Relaxed structures: AgAl

Films of AgAl with (100) faces were cut to different thicknesses. Each has the bulk's composition, and bare surfaces. Indices refer to the conventional cell of the ordered crystal (P2/m). On the cubic axes of the simpler crystal in which Al and Ag aren't told apart, (100) is of the type {311}. The in-plane lattice was held at the bulk's, and all atoms relaxed.

AgAl (P2/m), relaxed in PBE (Quantum ESPRESSO):
{"group": "P2/m", "cell": {"a": 4.949, "b": 3.045, "c": 9.2, "beta": 100.8}, "sites": [["Ag", "1a", 0, 0, 0], ["Ag", "1e", 0.5, 0.5, 0], ["Ag", "2n", 0.2445, 0.5, 0.262], ["Al", "1f", 0, 0.5, 0.5], ["Al", "1g", 0.5, 0, 0.5], ["Al", "2m", 0.2595, 0, 0.7535]]}

The (100) surface of AgAl (P2/m), 3.7 Å film, relaxed in PBE (Quantum ESPRESSO):
6
Lattice="3.0448 0 0 0 9.1995 0 0 0 15.4769" pbc="T T F"
Ag 1.522 2.379 6.278
Al 0 6.698 7.073
Al 0 4.144 7.738
Ag 1.522 8.743 7.738
Al 0 1.589 8.404
Ag 1.522 5.908 9.199

The (100) surface of AgAl (P2/m), 8.6 Å film, relaxed in PBE (Quantum ESPRESSO):
14
Lattice="3.0448 0 0 0 9.1995 0 0 0 20.3773" pbc="T T F"
Ag 1.522 2.372 6.695
Al 0 6.851 6.837
Ag 1.522 8.871 7.634
Al 0 4.324 7.655
Al 0 1.632 8.871
Ag 1.522 6.114 9.16
Al 1.522 3.688 10.189
Ag 0 8.287 10.189
Ag 1.522 1.261 11.217
Al 0 5.743 11.507
Al 0 3.052 12.722
Ag 1.522 7.704 12.743
Al 0 0.524 13.541
Ag 1.522 5.003 13.682

The (100) surface of AgAl (P2/m), 13.5 Å film, relaxed in PBE (Quantum ESPRESSO):
22
Lattice="3.0448 0 0 0 9.1995 0 0 0 25.2776" pbc="T T F"
Ag 1.522 2.34 6.689
Al 0 6.837 6.867
Al 0 4.292 7.608
Ag 1.522 8.855 7.639
Al 0 1.605 8.907
Ag 1.522 6.095 9.186
Al 1.522 3.652 10.131
Ag 0 8.319 10.148
Ag 1.522 1.273 11.383
Al 0 5.769 11.516
Al 0 3.231 12.639
Ag 1.522 7.831 12.639
Al 0 0.694 13.762
Ag 1.522 5.19 13.895
Al 1.522 2.811 15.146
Ag 0 7.344 15.13
Ag 1.522 0.368 16.091
Al 0 4.858 16.37
Ag 1.522 6.808 17.639
Al 0 2.171 17.67
Al 0 8.825 18.41
Ag 1.522 4.122 18.589
